Relaxed structures: TiB2

In TiB2, every B atom was replaced by C, P or Ga. Each began in the structure of TiB2, and the atoms and the lattice relaxed within its symmetry.

TiC2 (P6/mmm), unstable to distortion according to a learned potential, relaxed in r2SCAN:
{"group": "P6/mmm", "cell": {"a": 2.659, "c": 3.856}, "sites": [["C", "2d", "1/3", "2/3", 0.5], ["Ti", "1a", 0, 0, 0]]}

TiP2 (P6/mmm), unstable to distortion according to a learned potential, relaxed in r2SCAN:
{"group": "P6/mmm", "cell": {"a": 4.062, "c": 3.069}, "sites": [["P", "2d", "1/3", "2/3", 0.5], ["Ti", "1a", 0, 0, 0]]}

TiGa2 (P6/mmm), spin-polarized, unstable to distortion according to a learned potential, relaxed in PBEsol:
{"group": "P6/mmm", "cell": {"a": 4.277, "c": 2.89}, "sites": [["Ga", "2d", "1/3", "2/3", 0.5], ["Ti", "1a", 0, 0, 0]]}

TiGa2 (P6/mmm), spin-polarized, unstable to distortion according to a learned potential, relaxed in r2SCAN:
{"group": "P6/mmm", "cell": {"a": 4.318, "c": 2.887}, "sites": [["Ga", "2d", "1/3", "2/3", 0.5], ["Ti", "1a", 0, 0, 0]]}

TiC2 (P6/mmm), held on the lattice of TiB2, relaxed in r2SCAN:
{"group": "P6/mmm", "cell": {"a": 3.025, "c": 3.223}, "sites": [["C", "2d", "1/3", "2/3", 0.5], ["Ti", "1a", 0, 0, 0]]}
